Crystal record: TiIn2 (Cmmm)

The starting structure is a calculated one from the Alexandria database (agm002191166).

How was it computed?
r2SCAN: meta-GGA DFT (our DFT code), gave the structure
HSE06: hybrid DFT (our DFT code), at the r2SCAN geometry
PBEsol: plane-wave DFT (our DFT code), relaxed for itself
HSEsol+SOC: hybrid DFT (our DFT code), at the r2SCAN geometry

Computing times, on virtual CPUs of a shared Intel Xeon server
Method | k-points | One run
r2SCAN (our DFT code) | 9×9×8 | 1.7 min on 1 CPU
r2SCAN (VASP) | 9×9×8 | not given
PBEsol (our DFT code) | 9×9×8 | 55 s on 1 CPU
r2SCAN+SOC (our DFT code) | 9×9×8 | 1.8 min on 2 CPUs
HSE06 (our DFT code) | 9×9×8 | 67 s on 8 CPUs
HSEsol+SOC (our DFT code) | 9×9×8 | 4.7 min on 16 CPUs
One run is the wall time to compute the 6-atom cell from scratch, at fixed geometry with those k-points, plus any analysis of its bands, orbitals and charges, which differs between methods.

HSE06 tends to make a metal's bands too wide and its moments too large, so a GGA is often nearer to measurement. HSEsol+SOC tends to make a metal's bands too wide and its moments too large, so a GGA is often nearer to measurement. HSEsol is HSE06's screened hybrid on PBEsol in place of PBE. The density of states is a broadened average over interpolated bands, and can be 20% or more from the value at the Fermi level itself.

Where are the atoms?
The crystal is orthorhombic (Cmmm). Its primitive cell in extended XYZ format, in Å:
6
Lattice="2.1305 -6.561 0 2.1305 6.561 0 0 0 4.3424" pbc="T T T"
Ti 2.131 -2.069 0
Ti 2.131 2.069 0
In 0 0 0
In 2.131 0 2.171
In 2.131 -4.25 2.171
In 2.131 4.25 2.171

What is known of its stability?
At 0 K, PBEsol finds no imaginary vibration at the zone centre.

What does the calculation predict?
Property | Method and value
Formation energy (eV/atom) | r2SCAN gives −0.169, PBEsol gives −0.143
Volume per atom (Å³) | r2SCAN gives 20.23, PBEsol gives 19.75
Bulk modulus (GPa) | PBEsol gives 91
Density of states at E_F (states/eV per atom) | r2SCAN gives 0.47, HSE06 gives 0.36, PBEsol gives 0.52, HSEsol+SOC gives 0.37
Shear modulus (GPa) | PBEsol gives 46
Debye temperature from elasticity (K) | PBEsol gives 299
Highest phonon at Γ (cm⁻¹) | PBEsol gives 223

It has no band gap in r2SCAN, and the states at the Fermi level are mainly Ti d. It has none in HSE06 or HSEsol+SOC either.